Relaxed structures: AuAl

One point defect at a time was put into AuAl: Al vacancy; Au vacancy; C interstitial. The perfect cell has 32 atoms. Its lattice was held, and the atoms relaxed.

A neutral Al vacancy in AuAl (P4/nmm), 32-atom cell, relaxed in r2SCAN:
{"group": "I4mm", "cell": {"a": 10.092, "c": 10.526}, "sites": [["Al", "2a", 0, 0, 0.7016], ["Al", "4b", 0, 0.5, 0.2065], ["Al", "8c", 0.2458, 0.2458, 0.2043], ["Al", "8d", 0, 0.2358, 0.0481], ["Al", "8d", 0, 0.2499, 0.5451], ["Au", "2a", 0, 0, 0.459], ["Au", "2a", 0, 0, 0.9508], ["Au", "4b", 0, 0.5, 0.4641], ["Au", "8c", 0.2485, 0.2485, 0.4587], ["Au", "8d", 0, 0.2479, 0.2903], ["Au", "8d", 0, 0.2519, 0.7894]]}

A neutral Al vacancy in AuAl (P4/nmm), 32-atom cell, relaxed in PBEsol:
{"group": "I4mm", "cell": {"a": 10.021, "c": 10.518}, "sites": [["Al", "2a", 0, 0, 0.7004], ["Al", "4b", 0, 0.5, 0.206], ["Al", "8c", 0.2465, 0.2465, 0.2036], ["Al", "8d", 0, 0.2363, 0.049], ["Al", "8d", 0, 0.2498, 0.5457], ["Au", "2a", 0, 0, 0.456], ["Au", "2a", 0, 0, 0.9494], ["Au", "4b", 0, 0.5, 0.4622], ["Au", "8c", 0.2487, 0.2487, 0.457], ["Au", "8d", 0, 0.246, 0.2918], ["Au", "8d", 0, 0.2518, 0.7914]]}

A neutral Au vacancy in AuAl (P4/nmm), 32-atom cell, relaxed in r2SCAN:
{"group": "I4mm", "cell": {"a": 10.092, "c": 10.526}, "sites": [["Al", "2a", 0, 0, 0.1995], ["Al", "2a", 0, 0, 0.7081], ["Al", "4b", 0, 0.5, 0.2024], ["Al", "8c", 0.2489, 0.2489, 0.7056], ["Al", "8d", 0, 0.2331, 0.0444], ["Al", "8d", 0, 0.2504, 0.5449], ["Au", "2a", 0, 0, 0.4579], ["Au", "4b", 0, 0.5, 0.4612], ["Au", "8c", 0.2459, 0.2459, 0.9609], ["Au", "8d", 0, 0.2469, 0.7908], ["Au", "8d", 0, 0.2534, 0.2905]]}

A neutral Au vacancy in AuAl (P4/nmm), 32-atom cell, relaxed in PBEsol:
{"group": "I4mm", "cell": {"a": 10.021, "c": 10.518}, "sites": [["Al", "2a", 0, 0, 0.1984], ["Al", "2a", 0, 0, 0.7094], ["Al", "4b", 0, 0.5, 0.2017], ["Al", "8c", 0.249, 0.249, 0.7047], ["Al", "8d", 0, 0.2354, 0.0447], ["Al", "8d", 0, 0.25, 0.5458], ["Au", "2a", 0, 0, 0.4569], ["Au", "4b", 0, 0.5, 0.4592], ["Au", "8c", 0.2466, 0.2466, 0.959], ["Au", "8d", 0, 0.2477, 0.7926], ["Au", "8d", 0, 0.2525, 0.2918]]}

A neutral C interstitial in AuAl (P4/nmm), 32-atom cell, relaxed in r2SCAN:
33
Lattice="7.1364 0 5.2632 0 7.1364 5.2632 -7.1364 0 5.2632" pbc="T T T"
Al 0.492 1.677 1.801
C 2.055 0.397 2.07
Al -1.67 0.048 3.517
Al 1.488 0.087 3.849
Au -0.259 5.007 4.178
Au -0.118 2.024 4.315
Au -3.462 1.836 4.362
Au 3.617 1.759 4.478
Au -1.741 0.117 6.194
Au 5.441 0.095 6.236
Au -1.873 3.352 6.196
Au 1.9 3.72 6.213
Al 0.245 1.781 6.991
Al -3.702 1.738 7.133
Al 3.546 1.801 7.054
Al -0.256 5.089 7.077
Al -3.338 5.356 7.121
Al 3.287 5.978 7.1
Al 5.043 3.684 8.527
Al 2.022 0.098 8.721
Al -1.626 0.051 8.771
Al -1.86 3.418 8.75
Al -5.205 3.644 8.802
Al 1.922 3.665 8.753
Au 0.14 1.853 9.543
Au -0.071 5.223 9.62
Au 3.613 5.495 9.643
Au -3.429 5.379 9.712
Au -5.985 6.626 10.914
Au -1.597 3.295 11.385
Au 1.896 3.706 11.456
Au 1.846 6.914 11.55
Al -0.166 5.285 12.25

A neutral C interstitial in AuAl (P4/nmm), 32-atom cell, relaxed in PBEsol:
33
Lattice="7.086 0 5.2589 0 7.086 5.2589 -7.086 0 5.2589" pbc="T T T"
Al 0.469 1.685 1.821
C 2.051 0.387 2.076
Al -1.672 0.123 3.504
Al 1.478 0.007 3.832
Au -0.285 5.017 4.19
Au -3.555 1.801 4.373
Au -0.052 2.02 4.355
Au 3.538 1.749 4.491
Au -1.711 0.139 6.164
Au 5.419 0.115 6.212
Au -1.87 3.326 6.157
Au 1.914 3.701 6.187
Al 0.246 1.791 7.002
Al -3.667 1.734 7.131
Al 3.495 1.758 7.062
Al -0.246 5.054 7.066
Al -3.304 5.325 7.11
Al 3.315 5.907 7.101
Al 5.044 3.562 8.548
Al -1.838 3.335 8.727
Al 1.903 3.712 8.733
Al -1.616 0.118 8.756
Al -5.182 3.675 8.777
Au 0.194 1.856 9.561
Au -0.141 5.179 9.621
Au -3.343 5.334 9.71
Au 3.647 5.453 9.652
Au -5.913 6.588 10.927
Au -1.625 3.274 11.368
Au 1.884 3.69 11.423
Au 1.821 6.863 11.514
Al -0.176 5.235 12.246
Al 1.96 7.061 13.949
